Crystal record: CdMg2Zn2Te5 (Pm)

This crystal was built from CdZn4Te5 (R3m; itself made from CdZn4Se5 by substitution) by replacing 50% of the Zn by Mg in an ordered pattern.

We optimised the atoms and lattice with plane-wave PBEsol in VASP, keeping the symmetry. We then ran the hybrid HSE06 (VASP) on the result. For comparison we relaxed it with the machine-learned potential PET-OMat-S.

Computing times, on virtual CPUs of a shared server
Method | k-points | One run
PBEsol (VASP) | 5×3×1 | not given
TASK (GPAW) | 5×3×1 | 30 min on 6 CPUs
HSE06 (VASP) | 3×2×1 | not given
PET-OMat-S | n/a | under 1 s on 1 CPU
One run is the wall time to compute the 20-atom cell from scratch, at fixed geometry with those k-points, plus any analysis of its bands, orbitals and charges, which differs between methods.

Spin-orbit coupling is left out of the properties listed below, though the crystal holds Te.

The crystal is monoclinic (Pm). Its primitive cell in POSCAR format:
CdMg2Zn2Te5
1.0
4.4465 0 0
0 -7.7548 0.0362
0 2.6706 -18.1806
Zn Mg Cd Te
4 4 2 10
Direct
0.5 0.9064 0.2029
0.5 0.3023 0.4027
0.5 0.7007 0.5973
0.5 0.0943 0.7968
0 0.4005 0.2043
0 0.8011 0.3992
0 0.1986 0.5996
0 0.5976 0.7939
0 0.9993 0.0012
0.5 0.4982 0.002
0 0.0425 0.1553
0.5 0.5658 0.1563
0.5 0.9645 0.3487
0 0.4408 0.3567
0 0.8405 0.5517
0.5 0.3603 0.5482
0 0.2369 0.7525
0.5 0.7575 0.7427
0.5 0.1453 0.9423
0 0.6469 0.9457

Property | PBEsol | HSE06 | PET-OMat-S
Band gap (eV) | 1.21 | 2.16 | n/a
Formation energy (eV/atom) | −0.545 | n/a | −0.620
Volume per atom (Å³) | 31.32 | n/a | 32.88
Bulk modulus (GPa) | n/a | n/a | 37

In PBEsol the gap is direct in this ordered cell; the valence edge is mainly Te p; the conduction edge is mainly Te s and Zn s.

At 0 K, PET-OMat-S finds no imaginary vibration in a supercell of 80 atoms. Its PBEsol energy of mixing from CdZn4Te5 and CdMg4Te5 in the Cm structure is +11 meV/atom.